Orthorhombic K2MgVF7 from first principles

The starting structure is that of Na2MgCrF7 (Imma), with Cr replaced by V, and Na replaced by K.

Method
VASP relaxed the atoms and the lattice in PBE+U, with PBE PAW potentials (F, Mg, K_sv, V_pv), a 520 eV cutoff, Gaussian smearing of 0.05 eV, U = 3.25 eV on V d and 4×4×4 k-points along the computed cell's own vectors. r2SCAN was run once at that geometry, with no U, from the same starting spins. The spins are collinear and spin–orbit coupling is left out, so no moment has an orbital part. An atom's moment is the part within a sphere round it, so the atoms' moments needn't add up to the cell's. In a test, such moments on V to Ni lay typically 0.2 to 0.4 μB from measured ordered moments. In a test, a search of spin orders like the one below ended with antiparallel spins for three in four known antiferromagnets, and with parallel ones for seven in eight ferromagnets.

Computing times, on virtual CPUs of a shared Intel Xeon server
Method | k-points | Work | Runs | Total CPU time
PBE+U (VASP) | 4×4×4 | 1 cell of 22 atoms, relaxed | 3 | 5.2 h
r2SCAN (VASP) | 4×4×4 | 1 cell of 22 atoms, fixed geometry | 1 | 2.7 h
A total includes any relaxation, mostly from another method's geometry, and further runs for band edges, spin states, other properties or references, whose cells and meshes can differ.

The PBE+U formation energy is against the pure elements, each relaxed by the same method but with no U on V. It includes the fitted corrections of Wang et al. (2021) that the Materials Project uses: −0.462 eV for each F and −1.700 eV for each V. In a test on known compounds, such values lay typically 0.05 eV per atom from measured enthalpies, and over 0.18 in one case of ten. It doesn't show whether the crystal is stable against other compounds.

Results
Property | Method and value
Net spin moment of the 22-atom cell | PBE+U gives 4.00 μB, r2SCAN gives 4.00 μB
Formation energy | PBE+U gives −3.396 eV/atom
Volume | PBE+U gives 14.99 Å³ per atom

In PBE+U the state given has parallel spins, and a gap at the computed k-points. Its spins started with sizes of 3 μB on V. The crystal was first relaxed from a start with parallel spins, and one other pattern of signs was then tried at that geometry. The first state is the one given. The other had antiparallel spins that cancel, and lay within 1 meV per atom of V of it, above or below. So small a difference leaves the true order open. The relaxation kept the symmetry of the atoms and their starting spins. Any distortions of under 0.02 Å were then averaged out.

Structure
The crystal is orthorhombic, Imma (No. 74), with a = 7.610 Å, b = 10.716 Å, c = 8.089 Å. These and the sites are of the conventional cell, and the computed one has 22 atoms.

Element | Site | Position | Spin moment in PBE+U (μB) | Spin moment in r2SCAN (μB)
F | 8h | 0, 0.0893, 0.7101 | 0.00 | 0.00
F | 16j | 0.3108, 0.1165, 0.0776 | 0.00 | 0.01
F | 4e | 0, 1/4, 0.1633 | 0.00 | 0.00
Mg | 4c | 1/4, 1/4, 1/4 | 0.00 | 0.00
K | 4a | 0, 0, 0 | 0.00 | 0.00
K | 4d | 1/4, 1/4, 3/4 | 0.00 | 0.00
V | 4b | 0, 0, 1/2 | 1.89 | 1.86